Relaxed structures: MoSn3S8

Biaxial strain was applied to MoSn3S8 in the (0001) plane. Positive strain is tensile. Indices refer to the conventional cell of the ordered crystal (R-3m). On the cubic axes of the simpler crystal in which Mo and Sn aren't told apart, (0001) is of the type {111}. The atoms and the rest of the lattice relaxed, so that the only stress is the imposed one.

MoSn3S8 (R-3m), -1% biaxial strain in the (0001) plane, relaxed in PBE (VASP):
{"group": "R-3m", "cell": {"a": 7.425, "c": 17.838}, "sites": [["Mo", "3b", 0, 0, 0.5], ["S", "6c", 0, 0, 0.2491], ["S", "18h", 0.0225, 0.5113, 0.2444], ["Sn", "9e", 0, 0.5, 0]]}

MoSn3S8 (R-3m), +1% biaxial strain in the (0001) plane, relaxed in PBE (VASP):
{"group": "R-3m", "cell": {"a": 7.575, "c": 17.695}, "sites": [["Mo", "3b", 0, 0, 0.5], ["S", "6c", 0, 0, 0.2496], ["S", "18h", 0.028, 0.514, 0.2446], ["Sn", "9e", 0, 0.5, 0]]}

MoSn3S8 (R-3m), +2% biaxial strain in the (0001) plane, relaxed in PBE (VASP):
{"group": "R-3m", "cell": {"a": 7.65, "c": 17.621}, "sites": [["Mo", "3b", 0, 0, 0.5], ["S", "6c", 0, 0, 0.2499], ["S", "18h", 0.0307, 0.5153, 0.2447], ["Sn", "9e", 0, 0.5, 0]]}

MoSn3S8 (R-3m), +2% biaxial strain in the (0001) plane, other dimensions held, relaxed in PBE (VASP):
{"group": "R-3m", "cell": {"a": 7.65, "c": 17.768}, "sites": [["Mo", "3b", 0, 0, 0.5], ["S", "6c", 0, 0, 0.2506], ["S", "18h", 0.0314, 0.5157, 0.2447], ["Sn", "9e", 0, 0.5, 0]]}
